Computed properties of Hg4TeSe3 (P-43m)

Hg4TeSe3 was modelled from HgTe (F-43m) by replacing 75% of the Te by Se in an ordered pattern.

Structure relaxed by PBEsol in our DFT code. Relaxed separately: the machine-learned potential PET-OMat-S and r2SCAN (our DFT code).

Computing times, on virtual CPUs of a shared Intel Xeon (Granite Rapids) server
Method | k-points | One run
PBEsol (our DFT code) | 4×4×4 | 44 s on 1 CPU
r2SCAN (our DFT code) | 4×4×4 | 28 s on 1 CPU
HSE06 (VASP) | 2×2×2 | not given
PET-OMat-S | n/a | under 1 s on 1 CPU
One run is the wall time to compute the 8-atom cell from scratch, at fixed geometry with those k-points, plus any analysis of its bands, orbitals and charges, which differs between methods.

data_Hg4TeSe3
_symmetry_space_group_name_H-M 'P-43m'
_symmetry_Int_Tables_number 215
_cell_length_a 6.23
_cell_length_b 6.23
_cell_length_c 6.23
_cell_angle_alpha 90
_cell_angle_beta 90
_cell_angle_gamma 90
loop_
_atom_site_label
_atom_site_fract_x
_atom_site_fract_y
_atom_site_fract_z
Se1 0 0 0.5
Te1 0.5 0.5 0.5
Hg1 0.2423 0.2423 0.2423

Hg has 3 Se at 2.67 and 1 Te at 2.78 Å.

Property | Method and value
Formation energy (eV/atom) | PBEsol gives −0.185, PET-OMat-S gives −0.180, r2SCAN gives −0.232
Volume per atom (Å³) | PBEsol gives 30.23, PET-OMat-S gives 32.32, r2SCAN gives 31.01
Bulk modulus (GPa) | PBEsol gives 49, PET-OMat-S gives 40, r2SCAN gives 47

It has no band gap in PBEsol.

At 0 K, PBEsol finds no imaginary vibration at the zone centre. Its PBEsol energy of mixing from HgTe and HgSe in the F-43m structure is +8 meV/atom.